Relaxed structures: LuVO4

Biaxial strain was applied to LuVO4 in the (110) plane. Positive strain is tensile. The atoms and the rest of the lattice relaxed, so that the only stress is the imposed one.

LuVO4 (I41/a), relaxed in r2SCAN-L (VASP):
{"group": "I4_1/a", "origin": 2, "cell": {"a": 4.991, "c": 11.014}, "sites": [["Lu", "4b", 0, 0.25, 0.625], ["O", "16f", 0.1504, 0.4933, 0.7935], ["V", "4a", 0, 0.25, 0.125]]}

LuVO4 (I41/a), -2.4% biaxial strain in the (110) plane, relaxed in r2SCAN (our DFT code):
{"group": "C2/c", "cell": {"a": 6.859, "b": 10.727, "c": 4.917, "beta": 132.97}, "sites": [["Lu", "4e", 0, 0.3749, 0.75], ["O", "8f", 0.1478, 0.2071, 0.1438], ["O", "8f", 0.2449, 0.4579, 0.3374], ["V", "4e", 0, 0.1189, 0.25]]}

LuVO4 (I41/a), -2.4% biaxial strain in the (110) plane, relaxed in r2SCAN-L (VASP):
{"group": "C2/c", "cell": {"a": 6.889, "b": 10.752, "c": 4.937, "beta": 132.94}, "sites": [["Lu", "4e", 0, 0.3748, 0.75], ["O", "8f", 0.1481, 0.2074, 0.1436], ["O", "8f", 0.2445, 0.4581, 0.3358], ["V", "4e", 0, 0.1186, 0.25]]}

LuVO4 (I41/a), -1.2% biaxial strain in the (110) plane, relaxed in r2SCAN (our DFT code):
{"group": "C2/c", "cell": {"a": 6.944, "b": 10.859, "c": 4.944, "beta": 134.02}, "sites": [["Lu", "4e", 0, 0.375, 0.75], ["O", "8f", 0.1491, 0.2067, 0.1438], ["O", "8f", 0.2443, 0.457, 0.3412], ["V", "4e", 0, 0.1222, 0.25]]}

LuVO4 (I41/a), -1.2% biaxial strain in the (110) plane, relaxed in r2SCAN-L (VASP):
{"group": "C2/c", "cell": {"a": 6.973, "b": 10.884, "c": 4.963, "beta": 133.98}, "sites": [["Lu", "4e", 0, 0.3749, 0.75], ["O", "8f", 0.1491, 0.207, 0.1434], ["O", "8f", 0.2438, 0.4574, 0.3399], ["V", "4e", 0, 0.1219, 0.25]]}

LuVO4 (I41/a), +1.2% biaxial strain in the (110) plane, relaxed in r2SCAN (our DFT code):
{"group": "C2/c", "cell": {"a": 6.953, "b": 11.123, "c": 4.952, "beta": 134.1}, "sites": [["Lu", "4e", 0, 0.1248, 0.75], ["O", "8f", 0.1485, 0.2948, 0.1424], ["O", "8f", 0.2437, 0.0444, 0.3426], ["V", "4e", 0, 0.3773, 0.25]]}

LuVO4 (I41/a), +1.2% biaxial strain in the (110) plane, relaxed in PBEsol (our DFT code):
{"group": "C2/c", "cell": {"a": 6.926, "b": 11.071, "c": 4.932, "beta": 134.05}, "sites": [["Lu", "4e", 0, 0.1248, 0.75], ["O", "8f", 0.1485, 0.2943, 0.1416], ["O", "8f", 0.2427, 0.0439, 0.3407], ["V", "4e", 0, 0.3777, 0.25]]}

LuVO4 (I41/a), +1.2% biaxial strain in the (110) plane, relaxed in r2SCAN-L (VASP):
{"group": "C2/c", "cell": {"a": 6.981, "b": 11.148, "c": 4.972, "beta": 134.08}, "sites": [["Lu", "4e", 0, 0.1248, 0.75], ["O", "8f", 0.1485, 0.2943, 0.1416], ["O", "8f", 0.243, 0.0441, 0.3418], ["V", "4e", 0, 0.3773, 0.25]]}

LuVO4 (I41/a), +2.4% biaxial strain in the (110) plane, relaxed in r2SCAN (our DFT code):
{"group": "C2/c", "cell": {"a": 6.884, "b": 11.255, "c": 4.941, "beta": 133.26}, "sites": [["Lu", "4e", 0, 0.1243, 0.75], ["O", "8f", 0.1477, 0.2958, 0.1416], ["O", "8f", 0.2437, 0.045, 0.3418], ["V", "4e", 0, 0.3793, 0.25]]}

LuVO4 (I41/a), +2.4% biaxial strain in the (110) plane, relaxed in PBEsol (our DFT code):
{"group": "C2/c", "cell": {"a": 6.852, "b": 11.202, "c": 4.917, "beta": 133.16}, "sites": [["Lu", "4e", 0, 0.1243, 0.75], ["O", "8f", 0.1474, 0.2954, 0.1407], ["O", "8f", 0.2425, 0.0444, 0.3393], ["V", "4e", 0, 0.38, 0.25]]}

LuVO4 (I41/a), +2.4% biaxial strain in the (110) plane, relaxed in r2SCAN-L (VASP):
{"group": "C2/c", "cell": {"a": 6.911, "b": 11.28, "c": 4.96, "beta": 133.23}, "sites": [["Lu", "4e", 0, 0.1244, 0.75], ["O", "8f", 0.1474, 0.2954, 0.1405], ["O", "8f", 0.243, 0.0447, 0.341], ["V", "4e", 0, 0.3794, 0.25]]}

LuVO4 (I41/a), +2.4% biaxial strain in the (110) plane, other dimensions held, relaxed in r2SCAN (our DFT code):
{"group": "C2/c", "cell": {"a": 7.028, "b": 11.255, "c": 5.03, "beta": 134.32}, "sites": [["Lu", "4e", 0, 0.1245, 0.75], ["O", "8f", 0.1475, 0.2959, 0.1419], ["O", "8f", 0.2441, 0.0455, 0.3462], ["V", "4e", 0, 0.3768, 0.25]]}

LuVO4 (I41/a), +2.4% biaxial strain in the (110) plane, other dimensions held, relaxed in PBEsol (our DFT code):
{"group": "C2/c", "cell": {"a": 7.006, "b": 11.202, "c": 5.014, "beta": 134.32}, "sites": [["Lu", "4e", 0, 0.1245, 0.75], ["O", "8f", 0.1475, 0.2954, 0.1411], ["O", "8f", 0.2431, 0.045, 0.3447], ["V", "4e", 0, 0.377, 0.25]]}

LuVO4 (I41/a), +2.4% biaxial strain in the (110) plane, other dimensions held, relaxed in r2SCAN-L (VASP):
{"group": "C2/c", "cell": {"a": 7.058, "b": 11.28, "c": 5.051, "beta": 134.32}, "sites": [["Lu", "4e", 0, 0.1247, 0.75], ["O", "8f", 0.1474, 0.2956, 0.141], ["O", "8f", 0.2433, 0.0451, 0.3453], ["V", "4e", 0, 0.3769, 0.25]]}
